Crystal record: KCoCrF6 (C2/c)

The starting structure is that of CsCoNiF6 (Imma), with Ni replaced by Cr, and Cs replaced by K.

Method
VASP relaxed the atoms and the lattice in PBE+U, with PBE PAW potentials (F, K_sv, Cr_pv, Co), a 520 eV cutoff, Gaussian smearing of 0.05 eV, U = 3.7 eV on Cr d, U = 3.32 eV on Co d and 4×4×4 k-points along the computed cell's own vectors. r2SCAN was run once at that geometry, with no U, from the same starting spins. Its potential for Cr has the 3p shell in the core. The spins are collinear and spin–orbit coupling is left out, so no moment has an orbital part. An atom's moment is the part within a sphere round it, so the atoms' moments needn't add up to the cell's. In a test, such moments on V to Ni lay typically 0.2 to 0.4 μB from measured ordered moments. In a test, a search of spin orders like the one below ended with antiparallel spins for three in four known antiferromagnets, and with parallel ones for seven in eight ferromagnets.

Computing times, on virtual CPUs of a shared server
Method | k-points | Work | Runs | Total CPU time
PBE+U (VASP) | 4×4×4 | 1 cell of 18 atoms, relaxed | 6 | 18 h
r2SCAN (VASP) | 4×4×4 | 1 cell of 18 atoms, fixed geometry | 1 | 4.2 h
A total includes any relaxation, mostly from another method's geometry, and further runs for band edges, spin states, other properties or references, whose cells and meshes can differ.

A machine-learned potential finds that the relaxed structure, once disturbed, distorts and gains about 6 meV per atom or more. The relaxed crystal lies within 0.1 Å of the higher symmetry Imma. In a test of crystals so near a higher symmetry, about one in twenty had stopped over 1 meV per atom short of its minimum. The PBE+U formation energy is against the pure elements, each relaxed by the same method but with no U on Cr or Co. It includes the fitted corrections of Wang et al. (2021) that the Materials Project uses: −0.462 eV for each F, −1.999 eV for each Cr and −1.638 eV for each Co. In a test on known compounds, such values lay typically 0.05 eV per atom from measured enthalpies, and over 0.18 in one case of ten. It doesn't show whether the crystal is stable against other compounds.

Results
Property | Method and value
Net spin moment of the 18-atom cell | PBE+U gives 0.00 μB, r2SCAN gives 0.00 μB
Formation energy | PBE+U gives −2.855 eV/atom
Volume | PBE+U gives 15.78 Å³ per atom

In PBE+U the state given has antiparallel spins that cancel, and a gap at the computed k-points. Its spins started with sizes of 4 μB on Cr and 4 μB on Co. The crystal was first relaxed from a start with parallel spins, and two other patterns of signs were then tried at that geometry. The lower lay 6 meV per atom of Co or Cr below the first state, so it was relaxed in its turn and is the one given. The first had parallel spins, with a net moment of 12.00 μB for this cell. So small a difference leaves the true order open. The relaxation kept the symmetry of the atoms and their starting spins. Any distortions of under 0.02 Å were then averaged out. The crystal started in the space group Imma and ended in C2/c. That change may belong to this one state at 0 K, and need not be seen in a sample.

Structure
The crystal is monoclinic (C2/c). Its 18-atom cell in fractional coordinates:
a, b, c = 7.388, 7.388, 7.41 Å; α, β, γ = 119.86°, 121.22°, 88.91°
F 0.3293 0.0793 0.25
F 0.9395 0.6895 0.25
F 0.315 0.6682 0.2371
F 0.9311 0.0778 0.2629
F 0.316 0.0743 0.6495
F 0.9249 0.6666 0.8505
F 0.6707 0.9207 0.75
F 0.0605 0.3105 0.75
F 0.685 0.3318 0.7629
F 0.0689 0.9222 0.7371
F 0.684 0.9257 0.3505
F 0.0751 0.3334 0.1495
K 0.4085 0.6585 0.75
K 0.5915 0.3415 0.25
Cr 0 0 0.5
Cr 0 0.5 0
Co 0 0 0
Co 0.5 0 0.5

Spin moments in μB, in the same order of atoms:
PBE+U: 0.00 0.00 −0.02 0.02 −0.02 0.02 0.00 0.00 −0.02 0.02 −0.02 0.02 0.00 0.00 2.91 −2.91 2.79 −2.79
r2SCAN: 0.00 0.00 −0.04 0.04 −0.02 0.02 0.00 0.00 −0.04 0.04 −0.02 0.02 0.00 0.00 2.87 −2.87 2.76 −2.76